Relaxed structures: WPt4Cu3

One point defect at a time was put into WPt4Cu3: Pt vacancy; Cu-on-Pt antisite. The perfect cell has 32 atoms. Its lattice was held, and the atoms relaxed.

WPt4Cu3 (C2/m), relaxed in r2SCAN:
{"group": "C2/m", "cell": {"a": 5.532, "b": 5.532, "c": 7.833, "beta": 110.68}, "sites": [["Cu", "2b", 0, 0.5, 0], ["Cu", "4i", 0.2467, 0.5, 0.4936], ["Pt", "8j", 0.1268, 0.25, 0.7533], ["W", "2a", 0, 0, 0]]}

WPt4Cu3 (started in C2/m), relaxed in PBEsol (doubtful: it relaxed to a cell whose proportions differ from the given one's by over 8%):
{"group": "I4/mmm", "cell": {"a": 3.881, "c": 14.665}, "sites": [["Cu", "2b", 0, 0, 0.5], ["Cu", "4e", 0, 0, 0.2532], ["Pt", "8g", 0, 0.5, 0.1238], ["W", "2a", 0, 0, 0]]}

A neutral Pt vacancy in WPt4Cu3 (C2/m), 32-atom cell, relaxed in r2SCAN:
31
Lattice="0 -7.823 0 7.823 0 0 -1.9558 -1.9558 7.3286" pbc="T T T"
W 3.914 -7.819 0.038
Cu 2.009 -5.871 0.028
Cu 5.815 -5.868 0.034
W 3.911 -3.919 0.046
Cu 1.934 -1.952 0.004
Cu 5.891 -1.954 0.008
Pt 2.012 -7.79 1.796
Pt 5.81 -7.793 1.798
Pt 0.001 -5.869 1.785
Pt 2.01 -3.943 1.787
Pt 5.813 -3.941 1.789
Pt 0.004 -1.955 1.809
Pt 3.909 -1.955 1.861
Cu 1.994 -5.861 3.576
Cu 5.816 -5.864 3.553
Cu 1.947 -1.966 3.625
Cu 5.881 -1.957 3.604
Cu 0.02 -7.818 3.704
Cu 3.891 -7.768 3.685
Cu 3.892 -3.967 3.687
Cu 0.022 -3.916 3.707
Pt 5.861 -7.813 5.506
Pt -0.005 -5.871 5.511
Pt 3.915 -5.87 5.513
Pt 5.863 -3.922 5.496
Pt -0.006 -1.952 5.514
Pt 3.919 -1.952 5.512
Pt 1.961 -7.814 5.564
Pt 1.961 -3.919 5.595
W 5.864 -9.77 7.324
W -1.953 -5.876 7.326

A neutral Pt vacancy in WPt4Cu3 (C2/m), 32-atom cell, relaxed in PBEsol (doubtful: it relaxed to a cell whose proportions differ from the given one's by over 8%):
31
Lattice="0 -7.7613 0 7.7613 0 0 -1.9403 -1.9403 7.3327" pbc="T T T"
W 3.883 -7.751 0.041
Cu 1.986 -5.824 0.022
Cu 5.775 -5.822 0.029
W 3.879 -3.895 0.049
Cu 1.921 -1.937 0.004
Cu 5.843 -1.938 0.009
Pt 1.993 -7.727 1.804
Pt 5.768 -7.729 1.806
Pt 0.001 -5.823 1.794
Pt 1.99 -3.915 1.796
Pt 5.771 -3.911 1.801
Pt 0.004 -1.939 1.814
Pt 3.878 -1.94 1.863
Cu 1.98 -5.813 3.581
Cu 5.77 -5.818 3.561
Cu 1.934 -1.952 3.625
Cu 5.832 -1.941 3.608
Cu 0.017 -7.756 3.706
Cu 3.863 -7.706 3.687
Cu 0.021 -3.887 3.71
Cu 3.862 -3.936 3.691
Pt 5.815 -7.752 5.503
Pt -0.003 -5.824 5.51
Pt 3.882 -5.823 5.517
Pt 5.817 -3.89 5.494
Pt -0.004 -1.937 5.512
Pt 3.886 -1.937 5.509
Pt 1.946 -7.753 5.55
Pt 1.945 -3.888 5.59
W 5.818 -9.693 7.326
W -1.937 -5.829 7.329

A neutral Cu-on-Pt antisite in WPt4Cu3 (C2/m), 32-atom cell, relaxed in r2SCAN:
32
Lattice="0 -7.823 0 7.823 0 0 -1.9558 -1.9558 7.3286" pbc="T T T"
W 0 -7.815 0.003
Cu 2.009 -5.869 0.017
Cu 5.815 -5.868 0.018
W 0.002 -3.918 0.006
Cu 1.942 -1.954 0.002
Cu 5.881 -1.955 0.004
Pt 2.002 -7.797 1.802
Pt 5.82 -7.797 1.801
Pt 0.001 -5.868 1.793
Pt 2.001 -3.937 1.8
Pt 5.822 -3.936 1.799
Pt 0.002 -1.954 1.807
Pt 3.91 -1.955 1.829
Cu 3.91 -5.868 1.885
Cu 1.966 -5.866 3.605
Cu 5.856 -5.867 3.594
Cu 1.952 -1.959 3.618
Cu 5.872 -1.954 3.606
Cu 0.006 -7.822 3.701
Cu 3.905 -7.786 3.701
Cu 0.005 -3.913 3.7
Cu 3.907 -3.95 3.7
Pt 1.958 -7.82 5.533
Pt 5.865 -7.82 5.525
Pt -0.009 -5.869 5.515
Pt 3.92 -5.87 5.518
Pt 1.958 -3.915 5.542
Pt 5.865 -3.915 5.512
Pt -0.01 -1.954 5.511
Pt 3.921 -1.954 5.509
W 1.954 -5.854 7.325
W 1.956 -1.97 7.32

A neutral Cu-on-Pt antisite in WPt4Cu3 (C2/m), 32-atom cell, relaxed in PBEsol (doubtful: it relaxed to a cell whose proportions differ from the given one's by over 8%):
32
Lattice="0 -7.7613 0 7.7613 0 0 -1.9403 -1.9403 7.3327" pbc="T T T"
W 0 -7.754 0
Cu 1.986 -5.822 0.013
Cu 5.777 -5.822 0.015
W 0.002 -3.887 0.004
W 3.879 -3.87 0
Cu 1.928 -1.939 0.002
Cu 5.834 -1.939 0.004
Pt 1.983 -7.736 1.809
Pt 5.777 -7.736 1.809
Pt 0.001 -5.822 1.801
Pt 1.982 -3.907 1.808
Pt 5.779 -3.906 1.808
Pt 0.002 -1.939 1.813
Pt 3.879 -1.94 1.834
Cu 3.879 -5.822 1.888
Cu 1.95 -5.819 3.608
Cu 5.81 -5.821 3.599
Cu 1.937 -1.944 3.618
Cu 5.824 -1.939 3.609
Cu 0.005 -7.759 3.704
Cu 3.875 -7.727 3.704
Cu 0.006 -3.883 3.704
Cu 3.875 -3.916 3.704
Pt 1.943 -7.758 5.527
Pt 5.819 -7.758 5.52
Pt -0.007 -5.822 5.513
Pt 3.887 -5.822 5.517
Pt 1.943 -3.884 5.539
Pt 5.819 -3.884 5.508
Pt -0.008 -1.939 5.509
Pt 3.888 -1.939 5.506
W 1.941 -1.951 7.328
